Relaxed structures: B3P2As

One point defect at a time was put into B3P2As: B vacancy (next to 4 P); B vacancy (next to 2 As and 2 P). The perfect cell has 30 atoms. Its lattice was held, and the atoms relaxed.

A neutral B vacancy (next to 4 P) in B3P2As (I-4m2), 30-atom cell, spin-polarized, relaxed in PBEsol (VASP) (doubtful):
{"group": "I-4", "cell": {"a": 7.281, "c": 13.825}, "sites": [["As", "2c", 0, 0.5, 0.25], ["As", "8g", 0.0996, 0.199, 0.7504], ["B", "4e", 0, 0, 0.3394], ["B", "8g", 0.0967, 0.7002, 0.5002], ["B", "8g", 0.0993, 0.7018, 0.1591], ["B", "8g", 0.1007, 0.7019, 0.8406], ["P", "4f", 0, 0.5, 0.5813], ["P", "8g", 0.1014, 0.1988, 0.419], ["P", "8g", 0.102, 0.2047, 0.0784]]}

A neutral B vacancy (next to 2 As and 2 P) in B3P2As (I-4m2), 30-atom cell, relaxed in r2SCAN (VASP):
29
Lattice="-3.2634 0 6.5268 -6.5268 0 -3.2634 1.6317 -6.9285 4.8951" pbc="T T T"
P -6.527 -1.152 -1.632
As -4.706 -3.438 -0.01
B -6.545 -0.009 -0.011
B -4.874 -2.22 1.63
B -1.646 -2.228 1.643
P -6.527 -1.124 1.631
P -3.261 -1.108 1.644
B -6.544 -4.713 3.246
B -3.247 -4.713 3.281
B 0.107 -4.711 3.256
As -4.895 -3.463 3.263
As -1.58 -3.468 3.27
B -9.772 -0.009 3.274
B -1.632 -6.913 4.895
P -6.534 -5.823 4.853
P -3.287 -5.807 4.907
P 0.024 -5.807 4.883
B -8.144 -2.228 4.884
B -4.916 -2.22 4.897
B -1.632 -2.233 4.895
P -6.529 -1.108 4.883
P -3.263 -1.124 4.896
B -3.37 -4.711 6.534
As -1.683 -3.468 6.52
As -5.084 -3.438 6.536
B -4.899 -6.917 8.164
B -1.628 -6.917 8.153
P -6.52 -5.823 8.201
P -3.263 -5.802 8.158

A neutral B vacancy (next to 2 As and 2 P) in B3P2As (I-4m2), 30-atom cell, relaxed in PBEsol (VASP):
29
Lattice="-3.2562 0 6.5123 -6.5123 0 -3.2562 1.6281 -6.9125 4.8843" pbc="T T T"
P -6.512 -1.147 -1.628
As -4.683 -3.449 -0.007
B -6.532 -0.007 -0.01
B -4.863 -2.214 1.625
B -1.641 -2.224 1.635
P -6.511 -1.12 1.626
P -3.251 -1.104 1.639
B -6.531 -4.703 3.242
B 0.11 -4.702 3.25
B -3.238 -4.703 3.271
As -4.884 -3.454 3.256
As -1.572 -3.461 3.262
B -9.749 -0.007 3.266
B -1.628 -6.897 4.884
P -6.518 -5.795 4.859
P -3.28 -5.794 4.894
P 0.023 -5.794 4.875
B -8.127 -2.224 4.877
B -4.905 -2.214 4.888
B -1.628 -2.224 4.884
P -6.517 -1.104 4.873
P -3.257 -1.12 4.886
B -3.366 -4.702 6.519
As -1.684 -3.461 6.506
As -5.086 -3.449 6.519
B -4.89 -6.899 8.143
B -1.623 -6.899 8.138
P -3.256 -5.79 8.14
P -6.506 -5.795 8.165
